Computed properties of SrCd3In6O12Te (R3m)

SrCd3In6O12Te was modelled from Sr4Al6O12Te (I-43m) by replacing Al by In, then replacing 75% of the Sr by Cd in an ordered pattern.

How was it computed?
Our DFT code relaxed the cell in r2SCAN, with our DFT code's soft PAW datasets, plane waves to 500 eV, Gaussian smearing of 0.02 eV. That geometry also served for the hybrid HSE06 (VASP). A copy was also relaxed with PBEsol (our DFT code).

Computing times, on virtual CPUs of a shared Intel Xeon server
Method | k-points | One run
r2SCAN (our DFT code) | 3×3×3 | 2 min on 2 CPUs
PBEsol (our DFT code) | 3×3×3 | 70 s on 1 CPU
r2SCAN+D3(BJ)-ATM (our DFT code) | 3×3×3 | 82 s on 2 CPUs
TM (VASP) | 3×3×3 | not given
HSE06 (VASP) | 2×2×2 | not given
DSH (our DFT code) | 2×2×2 | 2.5 min on 2 CPUs
One run is the wall time to compute the 23-atom cell from scratch, at fixed geometry with those k-points, plus any analysis of its bands, orbitals and charges, which differs between methods. One run of DSH (our DFT code) leaves out the run for its permittivity.

Spin-orbit coupling is left out of the properties listed below, though the crystal holds Te.

Where are the atoms?
{"space_group": "R3m (No. 160, hexagonal axes)", "abc_angstrom": [13.906, 13.906, 8.586], "angles": [90, 90, 120], "sites": [["O", "18c", 0.2752, 0.0143, 0.2572], ["O", "9b", 0.1786, 0.0893, 0.5586], ["O", "9b", 0.0235, 0.5117, 0.2552], ["In", "18c", 0.0813, 0.4143, 0.1595], ["Cd", "9b", 0.2312, 0.1156, 0.1101], ["Sr", "3a", 0, 0, 0.6713], ["Te", "3a", 0, 0, 0.0567]]}

What does the calculation predict?
Property | r2SCAN | HSE06 | PBEsol
Band gap (eV) | 1.22 | 1.88 | 0.80
Formation energy (eV/atom) | −1.536 | n/a | −1.355
Volume per atom (Å³) | 20.84 | n/a | 20.64
Bulk modulus (GPa) | n/a | n/a | 68
Harmonic-mean electron mass (m_e) | 0.234 | n/a | 0.195
Shear modulus (GPa) | n/a | n/a | 13

In r2SCAN the gap is nearly direct; the valence edge is mainly Te p. The hybrid DSH in our DFT code disagrees on the band gap, giving 2.79 eV.

What is known of its stability?
At 0 K, r2SCAN finds no imaginary vibration at the zone centre.